Relaxed structures: Ga2AlN3

In Ga2AlN3, one N atom in 24 (site 2 of 3) was replaced by C or P. All runs used one cell of 48 atoms, in which the atoms and the lattice relaxed.

Ga2AlN3 (Cc), relaxed in HSE06:
{"group": "Cc", "cell": {"a": 9.467, "b": 5.467, "c": 6.011, "beta": 121.67}, "sites": [["Al", "4a", 0.0829, 0.4181, 0.4982], ["Ga", "4a", 0.2495, 0.0845, 0.9966], ["Ga", "4a", 0.4159, 0.416, 0.5004], ["N", "4a", 0.0435, 0.0908, 0.382], ["N", "4a", 0.2033, 0.4214, 0.8705], ["N", "4a", 0.3798, 0.0803, 0.3773]]}

C substituting for N (site 2 of 3) in Ga2AlN3 (Cc), 1 in 24, spin-polarized, relaxed in HSE06:
48
Lattice="3.1616 5.4959 -5.1359 3.1284 -5.4699 -5.1284 -9.46 -0.0286 -0.0154" pbc="T T T"
N 2.309 0.442 -8.358
C -0.816 0.479 -8.38
N -3.953 0.479 -8.322
Ga -2.378 -0.535 -7.714
Ga 3.927 -0.447 -7.69
Al -3.921 2.273 -7.72
Ga -0.744 2.328 -7.687
Ga 2.374 2.292 -7.714
Al 0.811 -0.463 -7.639
N -3.992 -3.158 -5.845
N 2.393 -3.174 -5.763
N -5.533 -0.508 -5.751
N -2.343 -0.455 -5.762
N 0.753 -0.436 -5.763
N -3.967 2.299 -5.813
N 2.399 2.307 -5.766
N -0.813 -3.242 -5.739
N -0.792 2.264 -5.729
Ga -3.998 -5.009 -5.201
Al -5.525 -2.305 -5.158
Ga -3.943 0.456 -5.157
Al -0.805 0.459 -5.157
Al -5.516 3.176 -5.171
Al -0.827 -5.033 -5.138
Ga 2.336 -5.017 -5.131
Ga -2.396 -2.288 -5.129
Ga 0.779 -2.291 -5.139
Ga 2.354 0.476 -5.119
Ga -2.38 3.214 -5.133
Ga 0.796 3.223 -5.15
N -5.561 3.118 -3.264
N -5.547 -2.324 -3.245
N 0.827 -2.316 -3.196
N -2.348 -2.211 -3.175
N -3.909 0.434 -3.206
N -0.83 0.447 -3.248
N -7.112 0.469 -3.187
N -2.376 3.243 -3.17
N 0.825 3.193 -3.203
Ga -5.516 -0.476 -2.595
Ga 0.764 -0.47 -2.588
Al -2.361 -0.433 -2.577
Al -7.099 2.264 -2.604
Ga -3.954 2.266 -2.57
Ga -0.773 2.277 -2.587
N -8.7 -0.54 -0.665
N -2.405 -0.43 -0.666
N -5.489 -0.454 -0.649

C substituting for N (site 2 of 3) in Ga2AlN3 (Cc), 1 in 24, spin-polarized, relaxed in PBEsol:
48
Lattice="3.1651 5.4931 -5.1445 3.1365 -5.4717 -5.1392 -9.4695 -0.0246 -0.0105" pbc="T T T"
N 2.33 0.44 -8.377
C -0.803 0.467 -8.373
N -3.962 0.481 -8.337
Ga -2.368 -0.509 -7.727
Al 0.808 -0.457 -7.674
Ga 3.936 -0.452 -7.703
Al -3.926 2.276 -7.729
Ga -0.758 2.307 -7.704
Ga 2.374 2.287 -7.727
N -3.99 -3.165 -5.846
N -0.81 -3.237 -5.752
N 2.396 -3.177 -5.775
N -5.534 -0.505 -5.76
N -2.349 -0.455 -5.766
N 0.762 -0.439 -5.78
N -3.97 2.3 -5.819
N 2.402 2.305 -5.777
N -0.791 2.266 -5.741
Ga -3.988 -5.014 -5.176
Al -5.527 -2.305 -5.161
Ga -3.947 0.459 -5.161
Al -0.8 0.456 -5.169
Al -5.52 3.18 -5.17
Ga 0.798 3.22 -5.158
Al -0.817 -5.031 -5.147
Ga 2.345 -5.02 -5.14
Ga -2.397 -2.289 -5.136
Ga 0.782 -2.288 -5.149
Ga 2.357 0.472 -5.131
Ga -2.38 3.21 -5.141
N -0.826 0.444 -3.254
N -5.566 3.13 -3.261
N -5.557 -2.314 -3.248
N 0.824 -2.313 -3.203
N -2.357 -2.219 -3.181
N -3.914 0.438 -3.208
N -7.117 0.47 -3.194
N -2.372 3.232 -3.181
N 0.825 3.19 -3.208
Ga -5.521 -0.471 -2.595
Ga 0.769 -0.467 -2.588
Al -2.362 -0.436 -2.581
Al -7.102 2.266 -2.599
Ga -3.958 2.274 -2.572
Ga -0.773 2.273 -2.588
N -8.703 -0.53 -0.659
N -5.491 -0.454 -0.651
N -2.403 -0.431 -0.669

C substituting for N (site 2 of 3) in Ga2AlN3 (Cc), 1 in 24, spin-polarized, relaxed in r2SCAN:
48
Lattice="3.1612 5.495 -5.1415 3.1289 -5.4693 -5.1339 -9.4603 -0.0279 -0.0155" pbc="T T T"
N 2.313 0.441 -8.37
C -0.812 0.474 -8.381
N -3.955 0.481 -8.332
Ga -2.374 -0.528 -7.725
Al 0.808 -0.459 -7.653
Ga 3.927 -0.448 -7.697
Al -3.922 2.274 -7.727
Ga -0.748 2.321 -7.699
Ga 2.372 2.291 -7.722
N -3.993 -3.158 -5.85
N 2.393 -3.173 -5.77
N -5.532 -0.508 -5.758
N -2.343 -0.453 -5.769
N 0.753 -0.435 -5.772
N -3.969 2.3 -5.82
N 2.4 2.307 -5.773
N -0.813 -3.241 -5.747
N -0.792 2.262 -5.738
Ga -3.998 -5.008 -5.194
Al -5.525 -2.304 -5.162
Ga -3.944 0.457 -5.162
Al -0.803 0.458 -5.161
Al -5.516 3.176 -5.174
Ga 0.795 3.222 -5.155
Al -0.824 -5.031 -5.142
Ga 2.336 -5.017 -5.137
Ga -2.396 -2.287 -5.136
Ga 0.778 -2.289 -5.144
Ga 2.354 0.475 -5.125
Ga -2.379 3.212 -5.139
N -0.83 0.446 -3.252
N -5.563 3.12 -3.268
N -5.55 -2.321 -3.25
N 0.827 -2.315 -3.2
N -2.35 -2.211 -3.18
N -3.909 0.434 -3.21
N -7.112 0.47 -3.192
N -2.374 3.242 -3.176
N 0.825 3.191 -3.208
Ga -5.517 -0.475 -2.597
Ga 0.765 -0.468 -2.588
Al -2.361 -0.434 -2.579
Al -7.098 2.264 -2.604
Ga -3.955 2.268 -2.573
Ga -0.774 2.276 -2.588
N -8.699 -0.539 -0.664
N -2.406 -0.43 -0.669
N -5.488 -0.452 -0.649

P substituting for N (site 2 of 3) in Ga2AlN3 (Cc), 1 in 24, relaxed in HSE06:
48
Lattice="3.1785 5.5123 -5.164 3.1878 -5.5167 -5.1631 -9.5577 0.008 -0.0051" pbc="T T T"
N 2.398 0.417 -8.41
N -4.036 0.502 -8.361
P -0.776 0.462 -8.408
Al -3.977 2.307 -7.753
Ga -2.573 -0.576 -7.682
Ga 3.979 -0.46 -7.73
Ga 2.373 2.274 -7.749
Ga -0.825 2.533 -7.654
Al 1.011 -0.59 -7.638
N -4.02 -3.138 -5.906
N -0.817 -3.256 -5.759
N 2.443 -3.216 -5.796
N -5.58 -0.482 -5.767
N 0.801 -0.473 -5.763
N -4.011 2.336 -5.83
N 2.411 2.306 -5.789
N -2.39 -0.46 -5.749
N -0.808 2.305 -5.72
Ga -3.992 -5.042 -5.457
Al -0.798 -5.068 -5.175
Ga 2.396 -5.065 -5.162
Al -5.569 -2.294 -5.184
Ga 0.808 -2.339 -5.154
Ga -3.983 0.488 -5.158
Al -0.798 0.455 -5.218
Al -5.58 3.215 -5.197
Ga 0.804 3.249 -5.167
Ga -2.414 -2.306 -5.13
Ga 2.391 0.467 -5.132
Ga -2.412 3.247 -5.13
N -5.642 -2.254 -3.269
N -0.819 0.433 -3.294
N -5.637 3.143 -3.279
N 0.83 -2.361 -3.21
N -2.361 -2.191 -3.173
N -7.199 0.505 -3.181
N -3.941 0.472 -3.211
N -2.356 3.195 -3.164
N 0.829 3.214 -3.215
Ga 0.755 -0.506 -2.646
Ga -5.568 -0.428 -2.638
Al -2.369 -0.402 -2.597
Ga -0.756 2.245 -2.604
Al -7.19 2.312 -2.633
Ga -4.001 2.312 -2.565
N -8.806 -0.521 -0.705
N -5.51 -0.451 -0.699
N -2.419 -0.415 -0.674

P substituting for N (site 2 of 3) in Ga2AlN3 (Cc), 1 in 24, relaxed in PBEsol:
48
Lattice="3.1807 5.5111 -5.1741 3.1879 -5.5177 -5.1767 -9.5575 0.0062 -0.0028" pbc="T T T"
N 2.4 0.417 -8.43
N -4.032 0.497 -8.382
P -0.775 0.46 -8.423
Al -3.971 2.302 -7.767
Ga 2.374 2.272 -7.762
Ga -2.573 -0.581 -7.694
Al 1.016 -0.593 -7.653
Ga 3.982 -0.461 -7.746
Ga -0.822 2.533 -7.667
N -4.017 -3.141 -5.92
N -0.816 -3.257 -5.775
N 2.442 -3.217 -5.813
N -5.58 -0.483 -5.781
N -2.391 -0.463 -5.759
N 0.805 -0.477 -5.776
N -4.007 2.332 -5.843
N 2.411 2.306 -5.801
N -0.807 2.307 -5.733
Ga -3.992 -5.045 -5.466
Al -0.797 -5.069 -5.185
Ga 2.396 -5.067 -5.174
Al -5.567 -2.297 -5.194
Ga 0.808 -2.342 -5.163
Ga -3.983 0.486 -5.166
Al -0.795 0.453 -5.233
Al -5.576 3.213 -5.205
Ga 0.805 3.249 -5.175
Ga -2.413 -2.31 -5.14
Ga 2.393 0.466 -5.142
Ga -2.411 3.245 -5.138
N -5.64 -2.256 -3.278
N -0.818 0.433 -3.306
N -5.634 3.141 -3.286
N 0.829 -2.364 -3.218
N -2.36 -2.194 -3.183
N -7.199 0.501 -3.188
N -3.942 0.472 -3.217
N -2.356 3.191 -3.172
N 0.829 3.215 -3.222
Ga 0.755 -0.507 -2.652
Ga -5.568 -0.43 -2.641
Al -2.366 -0.403 -2.601
Ga -0.755 2.243 -2.607
Al -7.188 2.309 -2.636
Ga -4.001 2.312 -2.568
N -8.807 -0.521 -0.707
N -5.511 -0.452 -0.701
N -2.418 -0.415 -0.678

P substituting for N (site 2 of 3) in Ga2AlN3 (Cc), 1 in 24, relaxed in r2SCAN:
48
Lattice="3.1772 5.5155 -5.1704 3.1838 -5.5159 -5.1668 -9.5562 0.0057 -0.009" pbc="T T T"
N 2.394 0.419 -8.42
N -4.037 0.503 -8.374
P -0.781 0.465 -8.42
Al -3.978 2.308 -7.764
Ga 2.369 2.277 -7.757
Ga -2.574 -0.574 -7.691
Ga 3.976 -0.457 -7.737
Ga -0.827 2.533 -7.664
Al 1.006 -0.586 -7.646
N -4.021 -3.138 -5.915
N -0.819 -3.257 -5.767
N 2.439 -3.214 -5.804
N -5.582 -0.482 -5.777
N -2.393 -0.46 -5.757
N 0.799 -0.472 -5.769
N -4.011 2.336 -5.841
N 2.409 2.309 -5.797
N -0.81 2.307 -5.73
Ga -3.995 -5.042 -5.46
Al -0.801 -5.068 -5.178
Ga 2.392 -5.063 -5.166
Al -5.571 -2.295 -5.192
Ga 0.804 -2.337 -5.158
Ga -3.985 0.489 -5.165
Al -0.8 0.456 -5.223
Al -5.581 3.216 -5.206
Ga 0.802 3.251 -5.174
Ga -2.416 -2.306 -5.137
Ga 2.389 0.469 -5.135
Ga -2.413 3.248 -5.137
N -5.642 -2.256 -3.276
N -0.82 0.434 -3.3
N -5.636 3.143 -3.288
N 0.828 -2.362 -3.214
N -2.363 -2.193 -3.179
N -7.199 0.504 -3.188
N -3.942 0.472 -3.217
N -2.357 3.197 -3.17
N 0.829 3.216 -3.221
Ga 0.754 -0.506 -2.647
Ga -5.569 -0.43 -2.642
Al -2.369 -0.403 -2.6
Ga -0.756 2.247 -2.609
Al -7.189 2.311 -2.639
Ga -4.002 2.313 -2.571
N -8.805 -0.523 -0.71
N -5.509 -0.452 -0.702
N -2.418 -0.414 -0.678
